Mg8S3Se4Te (P4/mmm)

This crystal was modelled from Pb8S3Se4Te (P4/mmm; itself made from Pb2SSe by substitution) by replacing Pb by Mg.

Method
VASP relaxed the cell in r2SCAN, with PBE PAW potentials (Mg, S, Se, Te), a 500 eV cutoff, Gaussian smearing of 0.1 eV. That geometry also served for the hybrid HSE06 (VASP). A copy was also relaxed with PBEsol (VASP).

Computing times, on virtual CPUs of a shared Intel Xeon server
Method | k-points | One run
r2SCAN (VASP) | 7×7×1 | 4.8 min on 1 CPU
PBEsol (VASP) | 7×7×1 | 2.4 min on 1 CPU
HSE06 (VASP) | 8×8×1 | 12 min on 12 CPUs
One run is the wall time to compute the 16-atom cell from scratch, at fixed geometry with those k-points, plus any analysis of its bands, orbitals and charges, which differs between methods. HSE06 (VASP) takes its exact exchange from every second k-point along each axis.

Spin-orbit coupling is left out of the properties listed below, though the crystal holds Te. The formation energy's elemental references include the S8 molecule.

Structure
The crystal is tetragonal (P4/mmm). Its primitive cell in POSCAR format:
Mg8S3Se4Te
1.0
3.8598 0 0
0 3.8598 0
0 0 21.6545
S Se Te Mg
3 4 1 8
Direct
0 0 0.758
0 0 0
0 0 0.242
0.5 0.5 0.6334
0.5 0.5 0.8782
0.5 0.5 0.1218
0.5 0.5 0.3666
0 0 0.5
0 0 0.6402
0.5 0.5 0.7558
0 0 0.8791
0.5 0.5 0
0 0 0.1209
0.5 0.5 0.2442
0 0 0.3598
0.5 0.5 0.5

Stability
At 0 K, the machine-learned potential PET-OMat-S finds no imaginary vibration in a supercell of 64 atoms.

Properties
Property | r2SCAN | HSE06 | PBEsol
Band gap (eV) | 1.93 | 2.12 | 1.38
Formation energy (eV/atom) | −1.440 | n/a | −1.252
Volume per atom (Å³) | 20.16 | n/a | 19.94
Harmonic-mean electron mass (m_e) | 0.392 | n/a | 0.348
Harmonic-mean hole mass (m_e) | 0.48 | n/a | 0.46

In r2SCAN the gap is indirect; the valence edge is mainly Te p; the conduction edge is mainly Mg s.